Relaxed structures: Rb2PdH4

In Rb2PdH4, a fraction x of the Rb atoms was replaced by Cs. Every composition used one cell of 7 atoms with 2 of these sites, and the atoms and the lattice relaxed.

Rb2PdH4 (I4/mmm), relaxed in HSE06 (our DFT code):
{"group": "I4/mmm", "cell": {"a": 6.143, "c": 8.064}, "sites": [["H", "8h", 0.1896, 0.1896, 0], ["Pd", "2a", 0, 0, 0], ["Rb", "4d", 0, 0.5, 0.25]]}

Rb2PdH4 (I4/mmm), relaxed in PBEsol (Quantum ESPRESSO):
{"group": "I4/mmm", "cell": {"a": 6.013, "c": 8.004}, "sites": [["H", "8h", 0.1939, 0.1939, 0], ["Pd", "2a", 0, 0, 0], ["Rb", "4d", 0, 0.5, 0.25]]}

Rb2PdH4 (I4/mmm), relaxed in AM05 (VASP):
{"group": "I4/mmm", "cell": {"a": 6.109, "c": 8.097}, "sites": [["H", "8h", 0.1907, 0.1907, 0], ["Pd", "2a", 0, 0, 0], ["Rb", "4d", 0, 0.5, 0.25]]}

Rb2PdH4 (I4/mmm), relaxed in SCAN (GPAW):
{"group": "I4/mmm", "cell": {"a": 6.032, "c": 8.034}, "sites": [["H", "8h", 0.1925, 0.1925, 0], ["Pd", "2a", 0, 0, 0], ["Rb", "4d", 0, 0.5, 0.25]]}

Rb2PdH4 (I4/mmm), relaxed in HISS (our DFT code):
{"group": "I4/mmm", "cell": {"a": 6.119, "c": 7.999}, "sites": [["H", "8h", 0.1899, 0.1899, 0], ["Pd", "2a", 0, 0, 0], ["Rb", "4d", 0, 0.5, 0.25]]}

CsRbPdH4 (I-4m2), relaxed in PBEsol (Quantum ESPRESSO):
{"group": "I-4m2", "cell": {"a": 6.145, "c": 8.274}, "sites": [["Cs", "2c", 0, 0.5, 0.25], ["H", "8g", 0.1898, 0.1898, 0], ["Pd", "2a", 0, 0, 0], ["Rb", "2d", 0, 0.5, 0.75]]}

CsRbPdH4 (I-4m2), relaxed in r2SCAN (our DFT code):
{"group": "I-4m2", "cell": {"a": 6.229, "c": 8.377}, "sites": [["Cs", "2c", 0, 0.5, 0.25], ["H", "8g", 0.1871, 0.1871, 0], ["Pd", "2a", 0, 0, 0], ["Rb", "2d", 0, 0.5, 0.75]]}

CsRbPdH4 (I-4m2), relaxed in AM05 (VASP):
{"group": "I-4m2", "cell": {"a": 6.255, "c": 8.374}, "sites": [["Cs", "2c", 0, 0.5, 0.25], ["H", "8g", 0.1863, 0.1863, 0], ["Pd", "2a", 0, 0, 0], ["Rb", "2d", 0, 0.5, 0.75]]}

CsRbPdH4 (I-4m2), relaxed in SCAN (GPAW):
{"group": "I-4m2", "cell": {"a": 6.178, "c": 8.348}, "sites": [["Cs", "2c", 0, 0.5, 0.25], ["H", "8g", 0.188, 0.188, 0], ["Pd", "2a", 0, 0, 0], ["Rb", "2d", 0, 0.5, 0.75]]}

CsRbPdH4 (I-4m2), relaxed in HISS (our DFT code):
{"group": "I-4m2", "cell": {"a": 6.272, "c": 8.28}, "sites": [["Cs", "2c", 0, 0.5, 0.25], ["H", "8g", 0.1854, 0.1854, 0], ["Pd", "2a", 0, 0, 0], ["Rb", "2d", 0, 0.5, 0.75]]}

Cs2PdH4 (I4/mmm), relaxed in HSE06 (our DFT code):
{"group": "I4/mmm", "cell": {"a": 6.429, "c": 8.564}, "sites": [["Cs", "4d", 0, 0.5, 0.25], ["H", "8h", 0.1813, 0.1813, 0], ["Pd", "2a", 0, 0, 0]]}

Cs2PdH4 (I4/mmm), relaxed in PBEsol (Quantum ESPRESSO):
{"group": "I4/mmm", "cell": {"a": 6.253, "c": 8.466}, "sites": [["Cs", "4d", 0, 0.5, 0.25], ["H", "8h", 0.1866, 0.1866, 0], ["Pd", "2a", 0, 0, 0]]}

Cs2PdH4 (I4/mmm), relaxed in r2SCAN (our DFT code):
{"group": "I4/mmm", "cell": {"a": 6.354, "c": 8.608}, "sites": [["Cs", "4d", 0, 0.5, 0.25], ["H", "8h", 0.1835, 0.1835, 0], ["Pd", "2a", 0, 0, 0]]}

Cs2PdH4 (I4/mmm), relaxed in AM05 (VASP):
{"group": "I4/mmm", "cell": {"a": 6.38, "c": 8.58}, "sites": [["Cs", "4d", 0, 0.5, 0.25], ["H", "8h", 0.1827, 0.1827, 0], ["Pd", "2a", 0, 0, 0]]}

Cs2PdH4 (I4/mmm), relaxed in HISS (our DFT code):
{"group": "I4/mmm", "cell": {"a": 6.397, "c": 8.487}, "sites": [["Cs", "4d", 0, 0.5, 0.25], ["H", "8h", 0.1818, 0.1818, 0], ["Pd", "2a", 0, 0, 0]]}
